Relaxed structures: HfWO4

Biaxial strain was applied to HfWO4 in the (001) plane. Positive strain is tensile. Indices refer to the conventional cell of the ordered crystal (Pmn21). On the tetragonal axes of the simpler crystal in which W and Hf aren't told apart, (001) is of the type {100}. The atoms and the rest of the lattice relaxed, so that the only stress is the imposed one.

HfWO4 (Pmn21), -1.2% biaxial strain in the (001) plane, relaxed in PBE:
{"group": "Pmn2_1", "cell": {"a": 2.999, "b": 9.701, "c": 4.986}, "sites": [["Hf", "2a", 0, 0.8723, 0.5048], ["O", "2a", 0, 0.0234, 0.8142], ["O", "2a", 0, 0.2336, 0.2043], ["O", "2a", 0, 0.519, 0.7825], ["O", "2a", 0, 0.7248, 0.1954], ["W", "2a", 0, 0.3793, 0.4989]]}

HfWO4 (Pmn21), +1.2% biaxial strain in the (001) plane, relaxed in PBE:
{"group": "Pmn2_1", "cell": {"a": 3.072, "b": 9.936, "c": 4.833}, "sites": [["Hf", "2a", 0, 0.8721, 0.5044], ["O", "2a", 0, 0.0289, 0.8068], ["O", "2a", 0, 0.2288, 0.21], ["O", "2a", 0, 0.5225, 0.7791], ["O", "2a", 0, 0.7193, 0.2006], ["W", "2a", 0, 0.3794, 0.4991]]}

HfWO4 (Pmn21), +2.4% biaxial strain in the (001) plane, relaxed in PBE:
{"group": "Pmn2_1", "cell": {"a": 3.108, "b": 10.054, "c": 4.753}, "sites": [["Hf", "2a", 0, 0.872, 0.5043], ["O", "2a", 0, 0.031, 0.8037], ["O", "2a", 0, 0.2269, 0.2123], ["O", "2a", 0, 0.5241, 0.7776], ["O", "2a", 0, 0.7171, 0.2026], ["W", "2a", 0, 0.3794, 0.4995]]}

HfWO4 (Pmn21), +2.4% biaxial strain in the (001) plane, other dimensions held, relaxed in PBE:
{"group": "Pmn2_1", "cell": {"a": 3.108, "b": 10.054, "c": 4.911}, "sites": [["Hf", "2a", 0, 0.8715, 0.5046], ["O", "2a", 0, 0.0293, 0.8113], ["O", "2a", 0, 0.2295, 0.2076], ["O", "2a", 0, 0.5216, 0.7797], ["O", "2a", 0, 0.719, 0.1974], ["W", "2a", 0, 0.3799, 0.4994]]}
